Crystal record: BaAu2GeTe4 (I222)

The starting structure is a calculated one from the Alexandria database (agm002215313).

The DFT code relaxed the cell in HSE06, with the DFT code's soft PAW datasets, plane waves to 420 eV, Gaussian smearing of 0.02 eV. That geometry also served for r2SCAN+SOC. A copy was also relaxed with r2SCAN and PBEsol.

Computing times, on virtual CPUs of a shared AMD EPYC server
Method | k-points | One run
HSE06 | 5×5×5 | 61 s on 6 CPUs
PBEsol | 5×5×5 | 57 s on 1 CPU
r2SCAN | 5×5×5 | 98 s on 1 CPU
r2SCAN+SOC | 5×5×5 | 1.8 min on 2 CPUs
One run is the wall time to compute the 8-atom cell from scratch, at fixed geometry with those k-points, plus any analysis of its bands, orbitals and charges, which differs between methods.

The crystal is orthorhombic, I222 (No. 23), with a = 7.218 Å, b = 8.575 Å, c = 8.878 Å. Its sites are Ge 2c (0, 0, 1/2); Te 8k (0.294, 0.323, 0.170); Ba 2a (0, 0, 0); Au 4j (0, 1/2, 0.171). Ba has 8 Te at 3.62 to 3.80 Å; Ge has 4 Te at 2.60 Å.

At 0 K, PBEsol finds a vibration that is very soft or unstable.

Property | HSE06 | r2SCAN | r2SCAN+SOC | PBEsol
Band gap (eV) | 0.59 | 0.11 | 0.26 | 0.00
Formation energy (eV/atom) | −0.615 | −0.603 | n/a | −0.465
Volume per atom (Å³) | 34.34 | 34.17 | n/a | 31.35
Highest TO phonon at Γ (cm⁻¹) | n/a | n/a | n/a | 216

The machine-learned potential SevenNet-0 has no result, as it relaxes the parent to another structure.